Relaxed structures: MoPdPt

In MoPdPt, every Pd atom was replaced by Ag or Au. Each began in the structure of MoPdPt, and the atoms and the lattice relaxed within its symmetry.

MoPdPt (Cmmm), relaxed in r2SCAN (our DFT code):
{"group": "Cmmm", "cell": {"a": 3.89, "b": 11.929, "c": 3.897}, "sites": [["Mo", "2a", 0, 0, 0], ["Mo", "2c", 0, 0.5, 0.5], ["Pd", "4j", 0, 0.1629, 0.5], ["Pt", "4i", 0, 0.3401, 0]]}

MoPdPt (Cmmm), relaxed in PBEsol (our DFT code):
{"group": "Cmmm", "cell": {"a": 3.87, "b": 11.831, "c": 3.876}, "sites": [["Mo", "2a", 0, 0, 0], ["Mo", "2c", 0, 0.5, 0.5], ["Pd", "4j", 0, 0.1627, 0.5], ["Pt", "4i", 0, 0.3397, 0]]}

MoPdPt (Cmmm), relaxed in BEEF-vdW (VASP):
{"group": "Cmmm", "cell": {"a": 3.942, "b": 12.038, "c": 3.947}, "sites": [["Mo", "2a", 0, 0, 0], ["Mo", "2c", 0, 0.5, 0.5], ["Pd", "4j", 0, 0.1625, 0.5], ["Pt", "4i", 0, 0.341, 0]]}

MoPdPt (Cmmm), relaxed in r2SCAN+SOC (our DFT code):
{"group": "Cmmm", "cell": {"a": 3.888, "b": 11.93, "c": 3.896}, "sites": [["Mo", "2a", 0, 0, 0], ["Mo", "2c", 0, 0.5, 0.5], ["Pd", "4j", 0, 0.1631, 0.5], ["Pt", "4i", 0, 0.3402, 0]]}

MoPdPt (Cmmm), relaxed in HISS (our DFT code):
{"group": "Cmmm", "cell": {"a": 3.844, "b": 11.943, "c": 3.858}, "sites": [["Mo", "2a", 0, 0, 0], ["Mo", "2c", 0, 0.5, 0.5], ["Pd", "4j", 0, 0.1634, 0.5], ["Pt", "4i", 0, 0.3405, 0]]}

MoPdPt (Cmmm), relaxed in HSE06 (our DFT code):
{"group": "Cmmm", "cell": {"a": 3.866, "b": 11.911, "c": 3.878}, "sites": [["Mo", "2a", 0, 0, 0], ["Mo", "2c", 0, 0.5, 0.5], ["Pd", "4j", 0, 0.1627, 0.5], ["Pt", "4i", 0, 0.3404, 0]]}

MoPdPt (Cmmm), relaxed in LDA (SIESTA):
{"group": "Cmmm", "cell": {"a": 3.847, "b": 11.756, "c": 3.852}, "sites": [["Mo", "2a", 0, 0, 0], ["Mo", "2c", 0, 0.5, 0.5], ["Pd", "4j", 0, 0.1633, 0.5], ["Pt", "4i", 0, 0.3391, 0]]}

MoAgPt (Cmmm), unstable to distortion according to a learned potential, relaxed in PBEsol (our DFT code):
{"group": "Cmmm", "cell": {"a": 3.916, "b": 12.16, "c": 3.897}, "sites": [["Ag", "4j", 0, 0.1674, 0.5], ["Mo", "2a", 0, 0, 0], ["Mo", "2c", 0, 0.5, 0.5], ["Pt", "4i", 0, 0.3433, 0]]}

MoAgPt (Cmmm), unstable to distortion according to a learned potential, relaxed in BEEF-vdW (VASP):
{"group": "Cmmm", "cell": {"a": 3.99, "b": 12.503, "c": 3.959}, "sites": [["Ag", "4j", 0, 0.1681, 0.5], ["Mo", "2a", 0, 0, 0], ["Mo", "2c", 0, 0.5, 0.5], ["Pt", "4i", 0, 0.3457, 0]]}

MoAgPt (Cmmm), unstable to distortion according to a learned potential, relaxed in r2SCAN+SOC (our DFT code):
{"group": "Cmmm", "cell": {"a": 3.94, "b": 12.295, "c": 3.916}, "sites": [["Ag", "4j", 0, 0.1684, 0.5], ["Mo", "2a", 0, 0, 0], ["Mo", "2c", 0, 0.5, 0.5], ["Pt", "4i", 0, 0.3443, 0]]}

MoAgPt (Cmmm), unstable to distortion according to a learned potential, relaxed in HSE06 (our DFT code):
{"group": "Cmmm", "cell": {"a": 3.928, "b": 12.355, "c": 3.888}, "sites": [["Ag", "4j", 0, 0.1685, 0.5], ["Mo", "2a", 0, 0, 0], ["Mo", "2c", 0, 0.5, 0.5], ["Pt", "4i", 0, 0.345, 0]]}

MoAgPt (Cmmm), unstable to distortion according to a learned potential, relaxed in LDA (SIESTA):
{"group": "Cmmm", "cell": {"a": 3.894, "b": 12.049, "c": 3.873}, "sites": [["Ag", "4j", 0, 0.1681, 0.5], ["Mo", "2a", 0, 0, 0], ["Mo", "2c", 0, 0.5, 0.5], ["Pt", "4i", 0, 0.3424, 0]]}

MoPtAu (Cmmm), unstable to distortion according to a learned potential, relaxed in PBEsol (our DFT code):
{"group": "Cmmm", "cell": {"a": 3.939, "b": 12.089, "c": 3.931}, "sites": [["Au", "4j", 0, 0.1625, 0.5], ["Mo", "2a", 0, 0, 0], ["Mo", "2c", 0, 0.5, 0.5], ["Pt", "4i", 0, 0.3433, 0]]}

MoPtAu (Cmmm), unstable to distortion according to a learned potential, relaxed in BEEF-vdW (VASP):
{"group": "Cmmm", "cell": {"a": 4.014, "b": 12.352, "c": 3.999}, "sites": [["Au", "4j", 0, 0.1626, 0.5], ["Mo", "2a", 0, 0, 0], ["Mo", "2c", 0, 0.5, 0.5], ["Pt", "4i", 0, 0.3449, 0]]}

MoPtAu (Cmmm), unstable to distortion according to a learned potential, relaxed in r2SCAN+SOC (our DFT code):
{"group": "Cmmm", "cell": {"a": 3.957, "b": 12.197, "c": 3.947}, "sites": [["Au", "4j", 0, 0.1629, 0.5], ["Mo", "2a", 0, 0, 0], ["Mo", "2c", 0, 0.5, 0.5], ["Pt", "4i", 0, 0.344, 0]]}

MoPtAu (Cmmm), unstable to distortion according to a learned potential, relaxed in HISS (our DFT code):
{"group": "Cmmm", "cell": {"a": 3.928, "b": 12.22, "c": 3.91}, "sites": [["Au", "4j", 0, 0.1638, 0.5], ["Mo", "2a", 0, 0, 0], ["Mo", "2c", 0, 0.5, 0.5], ["Pt", "4i", 0, 0.3446, 0]]}

MoPtAu (Cmmm), unstable to distortion according to a learned potential, relaxed in HSE06 (our DFT code):
{"group": "Cmmm", "cell": {"a": 3.942, "b": 12.219, "c": 3.926}, "sites": [["Au", "4j", 0, 0.1632, 0.5], ["Mo", "2a", 0, 0, 0], ["Mo", "2c", 0, 0.5, 0.5], ["Pt", "4i", 0, 0.3444, 0]]}

MoPtAu (Cmmm), unstable to distortion according to a learned potential, relaxed in LDA (SIESTA):
{"group": "Cmmm", "cell": {"a": 3.926, "b": 11.959, "c": 3.918}, "sites": [["Au", "4j", 0, 0.1638, 0.5], ["Mo", "2a", 0, 0, 0], ["Mo", "2c", 0, 0.5, 0.5], ["Pt", "4i", 0, 0.3427, 0]]}

MoPtAu (Cmmm), held on the lattice of MoPdPt, relaxed in r2SCAN (our DFT code):
{"group": "Cmmm", "cell": {"a": 3.89, "b": 11.929, "c": 3.897}, "sites": [["Au", "4j", 0, 0.1634, 0.5], ["Mo", "2a", 0, 0, 0], ["Mo", "2c", 0, 0.5, 0.5], ["Pt", "4i", 0, 0.3417, 0]]}

MoPtAu (Cmmm), held on the lattice of MoPdPt, relaxed in PBEsol (our DFT code):
{"group": "Cmmm", "cell": {"a": 3.87, "b": 11.831, "c": 3.876}, "sites": [["Au", "4j", 0, 0.1631, 0.5], ["Mo", "2a", 0, 0, 0], ["Mo", "2c", 0, 0.5, 0.5], ["Pt", "4i", 0, 0.3413, 0]]}

MoPtAu (Cmmm), held on the lattice of MoPdPt, relaxed in BEEF-vdW (VASP):
{"group": "Cmmm", "cell": {"a": 3.942, "b": 12.039, "c": 3.947}, "sites": [["Au", "4j", 0, 0.1631, 0.5], ["Mo", "2a", 0, 0, 0], ["Mo", "2c", 0, 0.5, 0.5], ["Pt", "4i", 0, 0.3423, 0]]}

MoPtAu (Cmmm), held on the lattice of MoPdPt, relaxed in r2SCAN+SOC (our DFT code):
{"group": "Cmmm", "cell": {"a": 3.888, "b": 11.93, "c": 3.896}, "sites": [["Au", "4j", 0, 0.1634, 0.5], ["Mo", "2a", 0, 0, 0], ["Mo", "2c", 0, 0.5, 0.5], ["Pt", "4i", 0, 0.3417, 0]]}

MoPtAu (Cmmm), held on the lattice of MoPdPt, relaxed in HSE06 (our DFT code):
{"group": "Cmmm", "cell": {"a": 3.867, "b": 11.911, "c": 3.878}, "sites": [["Au", "4j", 0, 0.1636, 0.5], ["Mo", "2a", 0, 0, 0], ["Mo", "2c", 0, 0.5, 0.5], ["Pt", "4i", 0, 0.3419, 0]]}

MoPtAu (Cmmm), held on the lattice of MoPdPt, relaxed in LDA (SIESTA):
{"group": "Cmmm", "cell": {"a": 3.847, "b": 11.756, "c": 3.852}, "sites": [["Au", "4j", 0, 0.1639, 0.5], ["Mo", "2a", 0, 0, 0], ["Mo", "2c", 0, 0.5, 0.5], ["Pt", "4i", 0, 0.341, 0]]}
